Zn2InSb2 (I4/mmm)

This crystal was derived from Zn2InSb2 (P-3m1) by relaxing it anew from a structure of space group I4/mmm.

r2SCAN: meta-GGA DFT (our DFT code), gave the structure
PBEsol: plane-wave DFT (our DFT code), relaxed for itself
MACE-MPA-0: machine-learned potential, relaxed for itself

Computing times, on virtual CPUs of a shared AMD EPYC server
Method | k-points | One run
r2SCAN (our DFT code) | 9×9×9 | 43 s on 1 CPU
r2SCAN (VASP) | 9×9×9 | not given
PBEsol (our DFT code) | 9×9×9 | 30 s on 1 CPU
rMS-RPBEl (VASP) | 9×9×9 | not given
r2SCAN+SOC (our DFT code) | 9×9×9 | 79 s on 1 CPU
sX-LDA (VASP) | 8×8×8 | not given
HSE06 (our DFT code) | 9×9×9 | 42 s on 8 CPUs
MACE-MPA-0 | n/a | under 1 s on 1 CPU
One run is the wall time to compute the 5-atom cell from scratch, at fixed geometry with those k-points, plus any analysis of its bands, orbitals and charges, which differs between methods. sX-LDA (VASP) takes its exact exchange from every second k-point along each axis.

The density of states is a broadened average over interpolated bands, and can be 20% or more from the value at the Fermi level itself.

Tetragonal, I4/mmm (No. 139), with a = 4.042 Å, c = 15.516 Å
Zn 4d (0, 1/2, 1/4)
In 2a (0, 0, 0)
Sb 4e (0, 0, 0.3678)

Property | Method and value
Formation energy (eV/atom) | r2SCAN gives 0.028, PBEsol gives 0.056, MACE-MPA-0 gives 0.025
Volume per atom (Å³) | r2SCAN gives 25.35, PBEsol gives 23.70, MACE-MPA-0 gives 25.66
Bulk modulus (GPa) | PBEsol gives 40
Density of states at E_F (states/eV per atom) | r2SCAN gives 0.30, PBEsol gives 0.35
Highest phonon at Γ (cm⁻¹) | PBEsol gives 170, MACE-MPA-0 gives 150

It has no band gap in r2SCAN. It has none in sX-LDA or HSE06 either.

At 0 K, PBEsol finds no imaginary vibration at the zone centre, though MACE-MPA-0 finds almost no stiffness against one strain. In r2SCAN another structure, of space group P-3m1, lies 73 meV/atom lower.